Relaxed structures: Cd3Hg2Te5

Biaxial strain was applied to Cd3Hg2Te5 in the (100) plane. Positive strain is tensile. Indices refer to the conventional cell of the ordered crystal (Cm). On the cubic axes of the simpler crystal in which Cd and Hg aren't told apart, (100) is of the type {322}. The atoms and the rest of the lattice relaxed, so that the only stress is the imposed one.

Cd3Hg2Te5 (R3m), relaxed in PBE (VASP):
{"group": "R3m", "cell": {"a": 4.697, "c": 57.384}, "sites": [["Cd", "3a", 0, 0, 0.2001], ["Cd", "3a", 0, 0, 0.4001], ["Cd", "3a", 0, 0, 0.6], ["Hg", "3a", 0, 0, 0.8001], ["Hg", "3a", 0, 0, 0.9999], ["Te", "3a", 0, 0, 0.1501], ["Te", "3a", 0, 0, 0.3501], ["Te", "3a", 0, 0, 0.5499], ["Te", "3a", 0, 0, 0.7499], ["Te", "3a", 0, 0, 0.9498]]}

Cd3Hg2Te5 (started in R3m), relaxed in AM05 (Quantum ESPRESSO):
{"group": "Cm", "cell": {"a": 8.023, "b": 4.635, "c": 19.057, "beta": 98.13}, "sites": [["Cd", "2a", 0.1, 0.5, 0.7999], ["Cd", "2a", 0.1998, 0, 0.6004], ["Cd", "2a", 0.3999, 0, 0.2003], ["Hg", "2a", 0.3002, 0.5, 0.4002], ["Hg", "2a", 0.4999, 0.5, 0.9999], ["Te", "2a", 0.0497, 0.5, 0.6497], ["Te", "2a", 0.1504, 0, 0.4504], ["Te", "2a", 0.2499, 0.5, 0.2497], ["Te", "2a", 0.3502, 0, 0.0502], ["Te", "2a", 0.45, 0.5, 0.8493]]}

Cd3Hg2Te5 (R3m), -2% biaxial strain in the (100) plane, relaxed in PBE (VASP):
{"group": "Cm", "cell": {"a": 8.286, "b": 4.605, "c": 18.92, "beta": 98.49}, "sites": [["Cd", "2a", 0.1026, 0.5, 0.8008], ["Cd", "2a", 0.2021, 0, 0.6013], ["Cd", "2a", 0.4028, 0, 0.2012], ["Hg", "2a", 0.0032, 0, 0.0009], ["Hg", "2a", 0.3035, 0.5, 0.4012], ["Te", "2a", 0.0466, 0.5, 0.6489], ["Te", "2a", 0.1476, 0, 0.4496], ["Te", "2a", 0.2472, 0.5, 0.2486], ["Te", "2a", 0.3473, 0, 0.0494], ["Te", "2a", 0.4471, 0.5, 0.8483]]}

Cd3Hg2Te5 (R3m), -1% biaxial strain in the (100) plane, relaxed in PBE (VASP):
{"group": "Cm", "cell": {"a": 8.212, "b": 4.652, "c": 19.112, "beta": 98.28}, "sites": [["Cd", "2a", 0.1009, 0.5, 0.8003], ["Cd", "2a", 0.2009, 0, 0.6008], ["Cd", "2a", 0.4018, 0, 0.2008], ["Hg", "2a", 0.0017, 0, 0.0004], ["Hg", "2a", 0.3021, 0.5, 0.4008], ["Te", "2a", 0.0481, 0.5, 0.6493], ["Te", "2a", 0.149, 0, 0.45], ["Te", "2a", 0.2488, 0.5, 0.2491], ["Te", "2a", 0.3486, 0, 0.0499], ["Te", "2a", 0.4481, 0.5, 0.8488]]}

Cd3Hg2Te5 (R3m), +1% biaxial strain in the (100) plane, relaxed in PBE (VASP):
{"group": "Cm", "cell": {"a": 8.058, "b": 4.746, "c": 19.498, "beta": 97.98}, "sites": [["Cd", "2a", 0.1014, 0.5, 0.8], ["Cd", "2a", 0.3018, 0.5, 0.4], ["Cd", "2a", 0.4015, 0, 0.2004], ["Hg", "2a", 0.0012, 0, 0.0005], ["Hg", "2a", 0.2012, 0, 0.6001], ["Te", "2a", 0.0488, 0, 0.1504], ["Te", "2a", 0.148, 0.5, 0.9494], ["Te", "2a", 0.2488, 0, 0.7501], ["Te", "2a", 0.3482, 0.5, 0.5492], ["Te", "2a", 0.4492, 0, 0.3499]]}

Cd3Hg2Te5 (R3m), +2% biaxial strain in the (100) plane, relaxed in PBE (VASP):
{"group": "Cm", "cell": {"a": 7.993, "b": 4.793, "c": 19.692, "beta": 97.85}, "sites": [["Cd", "2a", 0.103, 0.5, 0.8003], ["Cd", "2a", 0.3029, 0.5, 0.4003], ["Cd", "2a", 0.4027, 0, 0.2007], ["Hg", "2a", 0.0021, 0, 0.0009], ["Hg", "2a", 0.2022, 0, 0.6005], ["Te", "2a", 0.0477, 0, 0.15], ["Te", "2a", 0.1467, 0.5, 0.9491], ["Te", "2a", 0.248, 0, 0.7497], ["Te", "2a", 0.3468, 0.5, 0.549], ["Te", "2a", 0.448, 0, 0.3496]]}

Cd3Hg2Te5 (R3m), +2% biaxial strain in the (100) plane, relaxed in AM05 (Quantum ESPRESSO):
{"group": "Cm", "cell": {"a": 7.883, "b": 4.728, "c": 19.43, "beta": 97.9}, "sites": [["Cd", "2a", 0.1031, 0.5, 0.8004], ["Cd", "2a", 0.3031, 0.5, 0.4004], ["Cd", "2a", 0.4034, 0, 0.2008], ["Hg", "2a", 0.002, 0, 0.0008], ["Hg", "2a", 0.2021, 0, 0.6005], ["Te", "2a", 0.0479, 0, 0.1499], ["Te", "2a", 0.1463, 0.5, 0.9492], ["Te", "2a", 0.2478, 0, 0.7496], ["Te", "2a", 0.3465, 0.5, 0.549], ["Te", "2a", 0.4479, 0, 0.3496]]}

Cd3Hg2Te5 (R3m), +2% biaxial strain in the (100) plane, other dimensions held, relaxed in PBE (VASP):
{"group": "Cm", "cell": {"a": 8.14, "b": 4.793, "c": 19.691, "beta": 98.29}, "sites": [["Cd", "2a", 0.0984, 0.5, 0.7996], ["Cd", "2a", 0.1984, 0, 0.6001], ["Cd", "2a", 0.3981, 0, 0.2001], ["Hg", "2a", 0.2989, 0.5, 0.3999], ["Hg", "2a", 0.4989, 0.5, 0.9996], ["Te", "2a", 0.0511, 0.5, 0.65], ["Te", "2a", 0.152, 0, 0.4507], ["Te", "2a", 0.2509, 0.5, 0.2499], ["Te", "2a", 0.3521, 0, 0.0506], ["Te", "2a", 0.4513, 0.5, 0.8496]]}
